Cubic Ta2CrMn from first principles

This crystal was built from Nb2CrMn (Fm-3m) by replacing Nb by Ta.

We optimised the atoms and lattice with plane-wave r2SCAN in our DFT code, keeping the symmetry. For comparison we relaxed it with the hybrid HSE06 (our DFT code), PBEsol (our DFT code) and the machine-learned potential SevenNet-l3i5.

Computing times, on virtual CPUs of a shared AMD EPYC server
Method | k-points | One run
r2SCAN (our DFT code) | 11×11×11 | 21 s on 1 CPU
r2SCAN (VASP) | 11×11×11 | not given
PBEsol (our DFT code) | 11×11×11 | 17 s on 1 CPU
r2SCAN+SOC (VASP) | 11×11×11 | not given
SCAN (VASP) | 11×11×11 | not given
SCAN+rVV10 (VASP) | 11×11×11 | not given
HSE06 (our DFT code) | 9×9×9 | 30 s on 4 CPUs
RPA@PBEsol (VASP) | n/a | not given
SevenNet-l3i5 | n/a | under 1 s on 1 CPU
One run is the wall time to compute the 4-atom cell from scratch, at fixed geometry with those k-points, plus any analysis of its bands, orbitals and charges, which differs between methods. The RPA's time for a cell covers about twenty starts of its program, on the primitive cell and several k-meshes, which count as one run.

The properties listed below are for a state with no moment on Cr or Mn. The formation energy's elemental references include antiferromagnetic fcc Mn. The Fermi velocity is from interpolated bands, which at times puts it 10 to 20% too low. HSE06 tends to make a metal's bands too wide and its moments too large, so a GGA is often nearer to measurement. The density of states is a broadened average over interpolated bands, and can be 20% or more from the value at the Fermi level itself.

The crystal is cubic, Fm-3m (No. 225), with a = 6.125 Å. Its sites are Cr 4a (0, 0, 0); Mn 4b (0, 0, 1/2); Ta 8c (1/4, 1/4, 1/4).

At 0 K, PBEsol finds no imaginary vibration at the zone centre. The RPA's numerical error is about 5 meV per atom in a crystal with a clear gap and 15 in one without (40 in a magnetic metal), or at times three times that, so it doesn't resolve smaller differences. Its formation energies count from magnetic elements whose own energies can be 0.1 to 0.2 eV per atom off. In RPA@PBEsol (VASP), at the r2SCAN geometry and so with some strain energy, this crystal's formation energy from the elements is −0.155 eV/atom.

Property | r2SCAN | HSE06 | PBEsol | SevenNet-l3i5
Formation energy (eV/atom) | −0.013 | 0.429 | −0.151 | −0.073
Volume per atom (Å³) | 14.36 | 14.29 | 14.10 | 14.68
Bulk modulus (GPa) | 243 | 244 | 248 | 259
Density of states at E_F (states/eV per atom) | 0.78 | 0.74 | 0.75 | n/a
Shear modulus (GPa) | 100 | n/a | 100 | 31
Debye temperature from elasticity (K) | 372 | n/a | 372 | 211
Highest phonon at Γ (cm⁻¹) | n/a | 284 | 276 | 223
Mean Fermi velocity (10⁵ m/s) | 3.8 | 4.4 | 4.0 | n/a

It has no band gap in r2SCAN, and the states at the Fermi level are mainly Cr d and Mn d. It has none in HSE06 either.